Relaxed structures: Cu2ZrTe3

Hydrostatic pressure was applied to Cu2ZrTe3. The atoms and the lattice relaxed at each pressure.

Cu2ZrTe3 (C2/m), relaxed in HSE06:
{"group": "C2/m", "cell": {"a": 20.523, "b": 4.102, "c": 7.356, "beta": 98.0}, "sites": [["Cu", "4i", 0.0477, 0, 0.1517], ["Cu", "4i", 0.213, 0.5, 0.4282], ["Te", "4i", 0.082, 0, 0.8253], ["Te", "4i", 0.0842, 0.5, 0.3607], ["Te", "4i", 0.2484, 0, 0.2172], ["Zr", "4i", 0.1465, 0.5, 0.0542]]}

Cu2ZrTe3 (C2/m), relaxed in HSEsol:
{"group": "C2/m", "cell": {"a": 20.224, "b": 4.049, "c": 7.235, "beta": 97.93}, "sites": [["Cu", "4i", 0.0478, 0, 0.1507], ["Cu", "4i", 0.2131, 0.5, 0.427], ["Te", "4i", 0.0812, 0, 0.8197], ["Te", "4i", 0.0835, 0.5, 0.3638], ["Te", "4i", 0.2487, 0, 0.2176], ["Zr", "4i", 0.146, 0.5, 0.0526]]}

Cu2ZrTe3 (C2/m), at 2 GPa, relaxed in r2SCAN:
{"group": "C2/m", "cell": {"a": 20.238, "b": 4.043, "c": 7.237, "beta": 98.43}, "sites": [["Cu", "4i", 0.0484, 0, 0.1489], ["Cu", "4i", 0.2136, 0.5, 0.4246], ["Te", "4i", 0.0794, 0, 0.8154], ["Te", "4i", 0.0837, 0.5, 0.3651], ["Te", "4i", 0.2497, 0, 0.2201], ["Zr", "4i", 0.146, 0.5, 0.0506]]}

Cu2ZrTe3 (C2/m), at 2 GPa, relaxed in PBEsol:
{"group": "C2/m", "cell": {"a": 19.897, "b": 3.959, "c": 7.117, "beta": 97.87}, "sites": [["Cu", "4i", 0.0483, 0, 0.1468], ["Cu", "4i", 0.2129, 0.5, 0.425], ["Te", "4i", 0.0794, 0, 0.8062], ["Te", "4i", 0.0819, 0.5, 0.3714], ["Te", "4i", 0.25, 0.5, 0.7824], ["Zr", "4i", 0.1453, 0.5, 0.0502]]}

Cu2ZrTe3 (C2/m), at 2 GPa, relaxed in HSE06:
{"group": "C2/m", "cell": {"a": 20.201, "b": 4.053, "c": 7.22, "beta": 97.28}, "sites": [["Cu", "4i", 0.047, 0, 0.1517], ["Cu", "4i", 0.2121, 0.5, 0.4289], ["Te", "4i", 0.0822, 0.5, 0.3668], ["Te", "4i", 0.0825, 0, 0.8182], ["Te", "4i", 0.2482, 0, 0.2162], ["Zr", "4i", 0.1458, 0.5, 0.0534]]}

Cu2ZrTe3 (C2/m), at 2 GPa, relaxed in HSEsol:
{"group": "C2/m", "cell": {"a": 19.942, "b": 4.004, "c": 7.124, "beta": 97.29}, "sites": [["Cu", "4i", 0.0471, 0, 0.1507], ["Cu", "4i", 0.2123, 0.5, 0.4278], ["Te", "4i", 0.0817, 0.5, 0.3691], ["Te", "4i", 0.0819, 0, 0.8137], ["Te", "4i", 0.2485, 0, 0.2169], ["Zr", "4i", 0.1455, 0.5, 0.0524]]}

Cu2ZrTe3 (C2/m), at 4 GPa, relaxed in r2SCAN:
{"group": "C2/m", "cell": {"a": 19.99, "b": 3.999, "c": 7.147, "beta": 97.91}, "sites": [["Cu", "4i", 0.0478, 0, 0.1485], ["Cu", "4i", 0.2129, 0.5, 0.4254], ["Te", "4i", 0.0799, 0, 0.8103], ["Te", "4i", 0.0822, 0.5, 0.3692], ["Te", "4i", 0.2497, 0, 0.2195], ["Zr", "4i", 0.1456, 0.5, 0.0504]]}

Cu2ZrTe3 (C2/m), at 4 GPa, relaxed in PBEsol:
{"group": "C2/m", "cell": {"a": 19.664, "b": 3.915, "c": 7.045, "beta": 97.4}, "sites": [["Cu", "4i", 0.0476, 0, 0.1464], ["Cu", "4i", 0.2121, 0.5, 0.4261], ["Te", "4i", 0.0801, 0, 0.8016], ["Te", "4i", 0.0805, 0.5, 0.3752], ["Te", "4i", 0.25, 0.5, 0.7829], ["Zr", "4i", 0.145, 0.5, 0.0504]]}

Cu2ZrTe3 (C2/m), at 4 GPa, relaxed in HSE06:
{"group": "C2/m", "cell": {"a": 19.944, "b": 4.009, "c": 7.123, "beta": 96.78}, "sites": [["Cu", "4i", 0.0464, 0, 0.1515], ["Cu", "4i", 0.2114, 0.5, 0.4295], ["Te", "4i", 0.0806, 0.5, 0.3713], ["Te", "4i", 0.083, 0, 0.8128], ["Te", "4i", 0.2481, 0, 0.2157], ["Zr", "4i", 0.1453, 0.5, 0.0532]]}

Cu2ZrTe3 (C2/m), at 4 GPa, relaxed in HSEsol:
{"group": "C2/m", "cell": {"a": 19.717, "b": 3.963, "c": 7.043, "beta": 96.88}, "sites": [["Cu", "4i", 0.0465, 0, 0.1502], ["Cu", "4i", 0.2116, 0.5, 0.4284], ["Te", "4i", 0.0803, 0.5, 0.3728], ["Te", "4i", 0.0824, 0, 0.8088], ["Te", "4i", 0.2484, 0, 0.2164], ["Zr", "4i", 0.145, 0.5, 0.0522]]}

Cu2ZrTe3 (C2/m), at 6 GPa, relaxed in r2SCAN:
{"group": "C2/m", "cell": {"a": 19.777, "b": 3.959, "c": 7.078, "beta": 97.52}, "sites": [["Cu", "4i", 0.0473, 0, 0.148], ["Cu", "4i", 0.2123, 0.5, 0.426], ["Te", "4i", 0.0804, 0, 0.8061], ["Te", "4i", 0.0811, 0.5, 0.3724], ["Te", "4i", 0.2497, 0, 0.2191], ["Zr", "4i", 0.1453, 0.5, 0.0503]]}

Cu2ZrTe3 (C2/m), at 6 GPa, relaxed in PBEsol:
{"group": "C2/m", "cell": {"a": 19.47, "b": 3.875, "c": 6.987, "beta": 97.09}, "sites": [["Cu", "4i", 0.0471, 0, 0.1458], ["Cu", "4i", 0.2115, 0.5, 0.427], ["Te", "4i", 0.0794, 0.5, 0.3781], ["Te", "4i", 0.0806, 0, 0.7974], ["Te", "4i", 0.25, 0.5, 0.7835], ["Zr", "4i", 0.1446, 0.5, 0.0503]]}

Cu2ZrTe3 (C2/m), at 6 GPa, relaxed in HSE06:
{"group": "C2/m", "cell": {"a": 19.737, "b": 3.969, "c": 7.048, "beta": 96.47}, "sites": [["Cu", "4i", 0.0459, 0, 0.1508], ["Cu", "4i", 0.2109, 0.5, 0.4301], ["Te", "4i", 0.0795, 0.5, 0.3744], ["Te", "4i", 0.0834, 0, 0.8079], ["Te", "4i", 0.248, 0, 0.2153], ["Zr", "4i", 0.1449, 0.5, 0.0528]]}

Cu2ZrTe3 (C2/m), at 6 GPa, relaxed in HSEsol:
{"group": "C2/m", "cell": {"a": 19.525, "b": 3.925, "c": 6.98, "beta": 96.6}, "sites": [["Cu", "4i", 0.046, 0, 0.1496], ["Cu", "4i", 0.2111, 0.5, 0.429], ["Te", "4i", 0.0793, 0.5, 0.3756], ["Te", "4i", 0.0828, 0, 0.8045], ["Te", "4i", 0.2484, 0, 0.216], ["Zr", "4i", 0.1446, 0.5, 0.052]]}

Cu2ZrTe3 (C2/m), at 8 GPa, relaxed in r2SCAN:
{"group": "C2/m", "cell": {"a": 19.594, "b": 3.923, "c": 7.021, "beta": 97.23}, "sites": [["Cu", "4i", 0.0469, 0, 0.1474], ["Cu", "4i", 0.2118, 0.5, 0.4266], ["Te", "4i", 0.0801, 0.5, 0.375], ["Te", "4i", 0.0808, 0, 0.8024], ["Te", "4i", 0.2497, 0, 0.2187], ["Zr", "4i", 0.145, 0.5, 0.0502]]}

Cu2ZrTe3 (C2/m), at 8 GPa, relaxed in PBEsol:
{"group": "C2/m", "cell": {"a": 19.299, "b": 3.838, "c": 6.94, "beta": 96.85}, "sites": [["Cu", "4i", 0.0466, 0, 0.1451], ["Cu", "4i", 0.211, 0.5, 0.4278], ["Te", "4i", 0.0785, 0.5, 0.3804], ["Te", "4i", 0.081, 0, 0.7934], ["Te", "4i", 0.25, 0.5, 0.784], ["Zr", "4i", 0.1442, 0.5, 0.0501]]}

Cu2ZrTe3 (C2/m), at 8 GPa, relaxed in HSE06:
{"group": "C2/m", "cell": {"a": 19.549, "b": 3.933, "c": 6.989, "beta": 96.23}, "sites": [["Cu", "4i", 0.0454, 0, 0.1501], ["Cu", "4i", 0.2104, 0.5, 0.4305], ["Te", "4i", 0.0785, 0.5, 0.3769], ["Te", "4i", 0.0838, 0, 0.8037], ["Te", "4i", 0.248, 0, 0.215], ["Zr", "4i", 0.1445, 0.5, 0.0526]]}

Cu2ZrTe3 (C2/m), at 8 GPa, relaxed in HSEsol:
{"group": "C2/m", "cell": {"a": 19.361, "b": 3.889, "c": 6.928, "beta": 96.4}, "sites": [["Cu", "4i", 0.0456, 0, 0.1489], ["Cu", "4i", 0.2107, 0.5, 0.4294], ["Te", "4i", 0.0785, 0.5, 0.3778], ["Te", "4i", 0.083, 0, 0.8007], ["Te", "4i", 0.2485, 0, 0.2157], ["Zr", "4i", 0.1443, 0.5, 0.0517]]}
